Relaxed structures: Ti6NbBi

One point defect at a time was put into Ti6NbBi: Ti vacancy (site 2 of 4); Ti vacancy (site 3 of 4); He interstitial. The perfect cell has 32 atoms. Its lattice was held, and the atoms relaxed.

A neutral Ti vacancy (site 2 of 4) in Ti6NbBi (Amm2), 32-atom cell, relaxed in r2SCAN (doubtful: the result may have an error that comes from the set-up or the analysis):
{"group": "Cmm2", "cell": {"a": 9.074, "b": 13.46, "c": 9.474}, "sites": [["Bi", "2a", 0, 0, 0.7305], ["Bi", "2b", 0, 0.5, 0.7326], ["Bi", "4e", 0, 0.2403, 0.2324], ["Nb", "4c", 0.25, 0.25, 0.9831], ["Nb", "4d", 0.2412, 0, 0.4825], ["Ti", "2a", 0, 0, 0.2127], ["Ti", "4c", 0.25, 0.25, 0.4945], ["Ti", "4d", 0.219, 0, 0.9887], ["Ti", "4e", 0, 0.1216, 0.4799], ["Ti", "4e", 0, 0.1407, 0.964], ["Ti", "4e", 0, 0.2596, 0.7088], ["Ti", "4e", 0, 0.3853, 0.9963], ["Ti", "4e", 0, 0.3905, 0.4634], ["Ti", "8f", 0.2312, 0.3959, 0.2329], ["Ti", "8f", 0.2441, 0.1408, 0.7381]]}

A neutral Ti vacancy (site 2 of 4) in Ti6NbBi (Amm2), 32-atom cell, relaxed in PBEsol (doubtful: the result may have an error that comes from the set-up or the analysis):
{"group": "Cmm2", "cell": {"a": 8.933, "b": 13.414, "c": 9.356}, "sites": [["Bi", "2a", 0, 0, 0.7312], ["Bi", "2b", 0, 0.5, 0.7333], ["Bi", "4e", 0, 0.2389, 0.2327], ["Nb", "4c", 0.25, 0.25, 0.9841], ["Nb", "4d", 0.2409, 0, 0.4831], ["Ti", "2a", 0, 0, 0.2142], ["Ti", "4c", 0.25, 0.25, 0.4916], ["Ti", "4d", 0.2206, 0, 0.9869], ["Ti", "4e", 0, 0.1214, 0.4806], ["Ti", "4e", 0, 0.1393, 0.9645], ["Ti", "4e", 0, 0.2598, 0.71], ["Ti", "4e", 0, 0.3842, 0.9977], ["Ti", "4e", 0, 0.39, 0.4626], ["Ti", "8f", 0.2302, 0.3959, 0.2324], ["Ti", "8f", 0.2447, 0.1414, 0.7376]]}

A neutral Ti vacancy (site 3 of 4) in Ti6NbBi (Amm2), 32-atom cell, relaxed in r2SCAN (doubtful: the result may have an error that comes from the set-up or the analysis):
31
Lattice="-4.5371 6.7299 0 4.5371 6.7299 0 0 0 -9.4741" pbc="T T T"
Ti 0 13.42 -9.44
Nb 0 3.348 -9.288
Ti -2.333 8.473 -9.334
Ti 2.333 8.473 -9.334
Nb 0 10.251 -9.34
Ti -2.128 4.935 -9.149
Ti 2.128 4.935 -9.149
Ti 0 1.823 -7.007
Ti 0 4.912 -6.967
Ti 0 8.686 -7.002
Bi -2.249 6.796 -6.921
Bi 2.249 6.796 -6.921
Ti 0 11.609 -6.933
Ti -2.248 3.345 -6.711
Ti 2.248 3.345 -6.711
Ti 0 3.311 -4.764
Ti 0 10.146 -4.657
Nb 0 6.757 -4.563
Ti -2.157 5.127 -4.545
Ti 2.157 5.127 -4.545
Nb 0 0.07 -4.414
Ti -2.312 8.303 -4.419
Ti 2.312 8.303 -4.419
Ti 0 1.679 -2.197
Ti 0 5.213 -2.238
Ti 0 8.088 -2.208
Bi -2.103 10.206 -2.197
Bi 2.103 10.206 -2.197
Ti -2.587 6.46 -2.016
Ti 2.587 6.46 -2.016
Ti 0 6.778 -0.019

A neutral Ti vacancy (site 3 of 4) in Ti6NbBi (Amm2), 32-atom cell, relaxed in PBEsol (doubtful: the result may have an error that comes from the set-up or the analysis):
31
Lattice="-4.4667 6.707 0 4.4667 6.707 0 0 0 -9.3556" pbc="T T T"
Ti 0 13.394 -9.342
Nb 0 3.365 -9.188
Ti -2.291 8.44 -9.223
Ti 2.291 8.44 -9.223
Nb 0 10.125 -9.191
Ti -2.141 4.926 -9.033
Ti 2.141 4.926 -9.033
Ti 0 1.855 -6.943
Ti 0 4.893 -6.897
Ti 0 8.627 -6.882
Ti 0 11.545 -6.85
Bi -2.232 6.775 -6.831
Bi 2.232 6.775 -6.831
Ti -2.244 10.033 -6.63
Ti 2.244 10.033 -6.63
Ti 0 3.322 -4.696
Ti 0 10.1 -4.585
Ti -2.158 5.104 -4.491
Ti 2.158 5.104 -4.491
Nb 0 6.707 -4.502
Nb 0 0.072 -4.371
Ti -2.272 8.283 -4.349
Ti 2.272 8.283 -4.349
Ti 0 1.696 -2.189
Ti 0 5.182 -2.22
Ti 0 8.049 -2.187
Bi -2.037 10.192 -2.162
Bi 2.037 10.192 -2.162
Ti -2.515 6.464 -1.995
Ti 2.515 6.464 -1.995
Ti 0 6.738 -0.005

A neutral He interstitial in Ti6NbBi (Amm2), 32-atom cell, relaxed in r2SCAN:
33
Lattice="-4.5371 6.7299 0 4.5371 6.7299 0 0 0 -9.4741" pbc="T T T"
Nb 0.011 3.321 -9.285
Nb 0.011 10.139 -9.285
Ti -2.216 4.972 -9.182
Ti 2.238 4.973 -9.181
Ti -2.216 8.487 -9.182
Ti 2.238 8.487 -9.181
He -4.526 6.73 -7.837
Ti 0.01 1.86 -6.951
Ti 0.011 4.794 -6.992
Ti 0.011 8.665 -6.992
Ti 0.01 11.6 -6.951
Bi -2.125 6.73 -6.825
Bi 2.147 6.73 -6.825
Ti -2.258 3.365 -6.681
Ti -2.258 10.094 -6.681
Ti 0.011 3.356 -4.741
Ti 0.011 10.103 -4.741
Nb -4.527 6.73 -4.575
Nb 0.011 6.73 -4.528
Ti -2.244 5.113 -4.439
Ti 2.265 5.113 -4.439
Ti -2.244 8.347 -4.439
Ti 2.265 8.347 -4.439
Ti 0.011 1.494 -2.334
Ti 0.011 11.965 -2.334
Ti 0.011 5.221 -2.242
Ti 0.011 8.238 -2.242
Bi -2.258 3.365 -2.124
Bi -2.258 10.095 -2.124
Ti -2.242 6.73 -1.968
Ti 2.264 6.73 -1.968
Ti -4.527 6.73 -0.192
Ti 0.011 6.73 -0.002

A neutral He interstitial in Ti6NbBi (Amm2), 32-atom cell, relaxed in PBEsol:
33
Lattice="-4.4667 6.707 0 4.4667 6.707 0 0 0 -9.3556" pbc="T T T"
Ti 0.011 6.707 -9.325
Nb 0.011 3.314 -9.178
Nb 0.011 10.1 -9.178
Ti -2.188 4.957 -9.07
Ti 2.21 4.957 -9.07
Ti -2.188 8.457 -9.07
Ti 2.21 8.457 -9.07
He -4.455 6.707 -7.734
Ti 0.01 1.857 -6.859
Ti 0.011 4.763 -6.899
Ti 0.011 8.651 -6.899
Ti 0.01 11.557 -6.859
Bi -2.086 6.707 -6.75
Bi 2.107 6.707 -6.75
Ti -2.223 3.354 -6.599
Ti -2.223 10.06 -6.599
Ti 0.011 3.348 -4.651
Ti 0.011 10.066 -4.651
Nb -4.456 6.707 -4.532
Nb 0.011 6.707 -4.476
Ti -2.211 5.099 -4.389
Ti 2.232 5.098 -4.39
Ti -2.211 8.315 -4.389
Ti 2.232 8.316 -4.39
Ti 0.011 1.486 -2.311
Ti 0.011 11.928 -2.311
Ti 0.011 5.211 -2.206
Ti 0.011 8.203 -2.206
Bi -2.223 3.353 -2.106
Bi -2.223 10.061 -2.106
Ti -2.206 6.707 -1.947
Ti 2.227 6.707 -1.947
Ti -4.457 6.707 -0.188
